Relaxed structures: Co5Ni2Ga

In Co5Ni2Ga, one Ga atom in 4 was replaced by Si, Cd or Pb. All runs used one cell of 32 atoms, in which the atoms and the lattice relaxed.

Co5Ni2Ga (Amm2), spin-polarized, relaxed in r2SCAN:
{"group": "Amm2", "cell": {"a": 4.061, "b": 4.921, "c": 8.791}, "sites": [["Co", "2a", 0, 0, 0.0041], ["Co", "4d", 0, 0.2498, 0.2576], ["Co", "4e", 0.5, 0.2454, 0.9099], ["Ga", "2b", 0.5, 0, 0.6561], ["Ni", "2a", 0, 0, 0.502], ["Ni", "2b", 0.5, 0, 0.1633]]}

Co5Ni2Ga (Amm2), spin-polarized, relaxed in PBEsol:
{"group": "Amm2", "cell": {"a": 4.01, "b": 4.937, "c": 8.644}, "sites": [["Co", "2a", 0, 0, 0.0005], ["Co", "4d", 0, 0.2497, 0.2556], ["Co", "4e", 0.5, 0.2464, 0.9126], ["Ga", "2b", 0.5, 0, 0.6608], ["Ni", "2a", 0, 0, 0.4989], ["Ni", "2b", 0.5, 0, 0.1638]]}

Si substituting for Ga in Co5Ni2Ga (Amm2), 1 in 4, spin-polarized, relaxed in r2SCAN:
{"group": "Cmm2", "cell": {"a": 8.105, "b": 9.826, "c": 8.753}, "sites": [["Co", "4c", 0.25, 0.25, 0.5039], ["Co", "4d", 0.2492, 0, 0.0045], ["Co", "4e", 0, 0.123, 0.9089], ["Co", "4e", 0, 0.1269, 0.4106], ["Co", "4e", 0, 0.374, 0.4133], ["Co", "4e", 0, 0.3794, 0.9078], ["Co", "8f", 0.2483, 0.3764, 0.7563], ["Co", "8f", 0.2498, 0.1248, 0.2578], ["Ga", "2a", 0, 0, 0.6557], ["Ga", "4e", 0, 0.2509, 0.1559], ["Ni", "2a", 0, 0, 0.1635], ["Ni", "2b", 0, 0.5, 0.1643], ["Ni", "4c", 0.25, 0.25, 0.0014], ["Ni", "4d", 0.2457, 0.5, 0.5036], ["Ni", "4e", 0, 0.2535, 0.6633], ["Si", "2b", 0, 0.5, 0.6559]]}

Si substituting for Ga in Co5Ni2Ga (Amm2), 1 in 4, spin-polarized, relaxed in PBEsol:
{"group": "Cmm2", "cell": {"a": 8.001, "b": 9.864, "c": 8.607}, "sites": [["Co", "4c", 0.25, 0.25, 0.5001], ["Co", "4d", 0.249, 0, 0.0006], ["Co", "4e", 0, 0.1234, 0.9117], ["Co", "4e", 0, 0.1264, 0.4136], ["Co", "4e", 0, 0.3745, 0.4163], ["Co", "4e", 0, 0.3786, 0.91], ["Co", "8f", 0.2473, 0.376, 0.7541], ["Co", "8f", 0.2499, 0.1248, 0.2559], ["Ga", "2a", 0, 0, 0.6611], ["Ga", "4e", 0, 0.2506, 0.1609], ["Ni", "2a", 0, 0, 0.1642], ["Ni", "2b", 0, 0.5, 0.1643], ["Ni", "4c", 0.25, 0.25, 0.9978], ["Ni", "4d", 0.2464, 0.5, 0.5009], ["Ni", "4e", 0, 0.2522, 0.6638], ["Si", "2b", 0, 0.5, 0.6616]]}

Cd substituting for Ga in Co5Ni2Ga (Amm2), 1 in 4, spin-polarized, relaxed in r2SCAN:
{"group": "Cmm2", "cell": {"a": 8.162, "b": 9.903, "c": 8.844}, "sites": [["Cd", "2b", 0, 0.5, 0.6557], ["Co", "4c", 0.25, 0.25, 0.5039], ["Co", "4d", 0.2485, 0.5, 0.0034], ["Co", "4e", 0, 0.1222, 0.9122], ["Co", "4e", 0, 0.1278, 0.4085], ["Co", "4e", 0, 0.3695, 0.4043], ["Co", "4e", 0, 0.3732, 0.9133], ["Co", "8f", 0.2468, 0.1282, 0.7603], ["Co", "8f", 0.2499, 0.375, 0.2568], ["Ga", "2a", 0, 0, 0.6575], ["Ga", "4e", 0, 0.2487, 0.1564], ["Ni", "2a", 0, 0, 0.1631], ["Ni", "2b", 0, 0.5, 0.1623], ["Ni", "4c", 0.25, 0.25, 0.0032], ["Ni", "4d", 0.242, 0, 0.4991], ["Ni", "4e", 0, 0.2438, 0.6631]]}

Cd substituting for Ga in Co5Ni2Ga (Amm2), 1 in 4, spin-polarized, relaxed in PBEsol:
{"group": "Cmm2", "cell": {"a": 8.062, "b": 9.911, "c": 8.707}, "sites": [["Cd", "2b", 0, 0.5, 0.66], ["Co", "4c", 0.25, 0.25, 0.5009], ["Co", "4d", 0.2485, 0.5, 0.0001], ["Co", "4e", 0, 0.123, 0.9145], ["Co", "4e", 0, 0.1278, 0.4107], ["Co", "4e", 0, 0.3711, 0.4067], ["Co", "4e", 0, 0.3736, 0.9171], ["Co", "8f", 0.2457, 0.1279, 0.7586], ["Co", "8f", 0.2496, 0.375, 0.2549], ["Ga", "2a", 0, 0, 0.6609], ["Ga", "4e", 0, 0.2486, 0.1608], ["Ni", "2a", 0, 0, 0.1634], ["Ni", "2b", 0, 0.5, 0.1631], ["Ni", "4c", 0.25, 0.25, 0.001], ["Ni", "4d", 0.243, 0, 0.4949], ["Ni", "4e", 0, 0.2451, 0.6635]]}

Pb substituting for Ga in Co5Ni2Ga (Amm2), 1 in 4, spin-polarized, relaxed in r2SCAN:
{"group": "Cmm2", "cell": {"a": 8.194, "b": 9.942, "c": 8.873}, "sites": [["Co", "4c", 0.25, 0.25, 0.5031], ["Co", "4d", 0.2481, 0.5, 0.0047], ["Co", "4e", 0, 0.1219, 0.9128], ["Co", "4e", 0, 0.1275, 0.4078], ["Co", "4e", 0, 0.3672, 0.4004], ["Co", "4e", 0, 0.3737, 0.9169], ["Co", "8f", 0.2441, 0.1282, 0.7628], ["Co", "8f", 0.2493, 0.1248, 0.2562], ["Ga", "2a", 0, 0, 0.6568], ["Ga", "4e", 0, 0.2487, 0.1557], ["Ni", "2a", 0, 0, 0.1632], ["Ni", "2b", 0, 0.5, 0.1635], ["Ni", "4c", 0.25, 0.25, 0.0052], ["Ni", "4d", 0.2399, 0, 0.4946], ["Ni", "4e", 0, 0.2423, 0.6635], ["Pb", "2b", 0, 0.5, 0.6532]]}

Pb substituting for Ga in Co5Ni2Ga (Amm2), 1 in 4, spin-polarized, relaxed in PBEsol:
{"group": "Cmm2", "cell": {"a": 8.079, "b": 9.965, "c": 8.732}, "sites": [["Co", "4c", 0.25, 0.25, 0.4995], ["Co", "4d", 0.249, 0.5, 0.0009], ["Co", "4e", 0, 0.1226, 0.9152], ["Co", "4e", 0, 0.1278, 0.4101], ["Co", "4e", 0, 0.3694, 0.4041], ["Co", "4e", 0, 0.3731, 0.9204], ["Co", "8f", 0.2433, 0.129, 0.7606], ["Co", "8f", 0.2499, 0.1253, 0.2541], ["Ga", "2a", 0, 0, 0.6606], ["Ga", "4e", 0, 0.2482, 0.1607], ["Ni", "2a", 0, 0, 0.1638], ["Ni", "2b", 0, 0.5, 0.1639], ["Ni", "4c", 0.25, 0.25, 0.0017], ["Ni", "4d", 0.2413, 0, 0.4919], ["Ni", "4e", 0, 0.2433, 0.6629], ["Pb", "2b", 0, 0.5, 0.6599]]}
